Relaxed structures: PbO

In PbO, one Pb atom in 16 was replaced by Na, Zr or Ru. All runs used one cell of 32 atoms, in which the atoms and the lattice relaxed.

Na substituting for Pb in PbO (P4/nmm), 1 in 16, relaxed in r2SCAN+rVV10:
{"group": "I4mm", "cell": {"a": 11.258, "c": 9.929}, "sites": [["Na", "2a", 0, 0, 0.0393], ["O", "8c", 0.1251, 0.1251, 0.627], ["O", "8c", 0.132, 0.132, 0.1273], ["O", "16e", 0.1226, 0.3759, 0.6217], ["Pb", "2a", 0, 0, 0.5085], ["Pb", "4b", 0, 0.5, 0.0028], ["Pb", "8c", 0.2495, 0.2495, 0.0061], ["Pb", "8d", 0, 0.2469, 0.24], ["Pb", "8d", 0, 0.2534, 0.7427]]}

Na substituting for Pb in PbO (P4/nmm), 1 in 16, relaxed in rVV10:
{"group": "I4mm", "cell": {"a": 11.549, "c": 9.917}, "sites": [["Na", "2a", 0, 0, 0.0401], ["O", "8c", 0.1251, 0.1251, 0.6298], ["O", "8c", 0.1314, 0.1314, 0.1242], ["O", "16e", 0.1228, 0.376, 0.6215], ["Pb", "2a", 0, 0, 0.5103], ["Pb", "4b", 0, 0.5, 0.0016], ["Pb", "8c", 0.2499, 0.2499, 0.5048], ["Pb", "8d", 0, 0.2462, 0.2395], ["Pb", "8d", 0, 0.254, 0.7453]]}

Zr substituting for Pb in PbO (P4/nmm), 1 in 16, relaxed in r2SCAN+rVV10:
{"group": "I4mm", "cell": {"a": 11.28, "c": 9.829}, "sites": [["O", "8c", 0.1213, 0.1213, 0.126], ["O", "8c", 0.1252, 0.1252, 0.617], ["O", "16e", 0.1252, 0.3732, 0.1231], ["Pb", "2a", 0, 0, 0.496], ["Pb", "4b", 0, 0.5, 0.0043], ["Pb", "8c", 0.2491, 0.2491, 0.0017], ["Pb", "8d", 0, 0.24, 0.746], ["Pb", "8d", 0, 0.2598, 0.2474], ["Zr", "2a", 0, 0, 0.0584]]}

Zr substituting for Pb in PbO (P4/nmm), 1 in 16, relaxed in rVV10:
{"group": "I4mm", "cell": {"a": 11.57, "c": 9.838}, "sites": [["O", "8c", 0.1203, 0.1203, 0.127], ["O", "8c", 0.1253, 0.1253, 0.6154], ["O", "16e", 0.1251, 0.3732, 0.1232], ["Pb", "2a", 0, 0, 0.4935], ["Pb", "4b", 0, 0.5, 0.0033], ["Pb", "8c", 0.2484, 0.2484, 0.0008], ["Pb", "8d", 0, 0.2401, 0.7457], ["Pb", "8d", 0, 0.2601, 0.249], ["Zr", "2a", 0, 0, 0.0629]]}

Ru substituting for Pb in PbO (P4/nmm), 1 in 16, spin-polarized, relaxed in r2SCAN+rVV10:
{"group": "I4mm", "cell": {"a": 11.266, "c": 9.863}, "sites": [["O", "8c", 0.1233, 0.1233, 0.1205], ["O", "8c", 0.125, 0.125, 0.6217], ["O", "16e", 0.1253, 0.3742, 0.6235], ["Pb", "2a", 0, 0, 0.5008], ["Pb", "4b", 0, 0.5, 0.0038], ["Pb", "8c", 0.2499, 0.2499, 0.0019], ["Pb", "8d", 0, 0.2463, 0.7444], ["Pb", "8d", 0, 0.2542, 0.2426], ["Ru", "2a", 0, 0, 0.0791]]}
